Relaxed structures: Ge2SiN4

In Ge2SiN4, every Si atom was replaced by Sn or Hf. Each began in the structure of Ge2SiN4, and the atoms and the lattice relaxed within its symmetry.

Ge2SnN4 (Cc), relaxed in PBEsol:
{"group": "Cc", "cell": {"a": 6.92, "b": 10.058, "c": 6.054, "beta": 124.26}, "sites": [["Ge", "4a", 0.2518, 0.119, 0.2562], ["Ge", "4a", 0.4321, 0.1838, 0.8632], ["N", "4a", 0.2244, 0.2285, 0.4935], ["N", "4a", 0.2874, 0.2308, 0.0342], ["N", "4a", 0.4891, 0.0036, 0.9429], ["N", "4a", 0.4982, 0.4795, 0.5215], ["Sn", "4a", 0.317, 0.4249, 0.1385]]}

Ge2HfN4 (Cc), relaxed in PBEsol:
{"group": "Cc", "cell": {"a": 6.431, "b": 9.906, "c": 5.849, "beta": 118.52}, "sites": [["Ge", "4a", 0.2655, 0.1029, 0.2439], ["Ge", "4a", 0.4157, 0.1961, 0.837], ["Hf", "4a", 0.2952, 0.4204, 0.223], ["N", "4a", 0.0052, 0.0007, 0.0905], ["N", "4a", 0.0228, 0.484, 0.3709], ["N", "4a", 0.2388, 0.234, 0.4701], ["N", "4a", 0.2569, 0.2342, 0.0146]]}
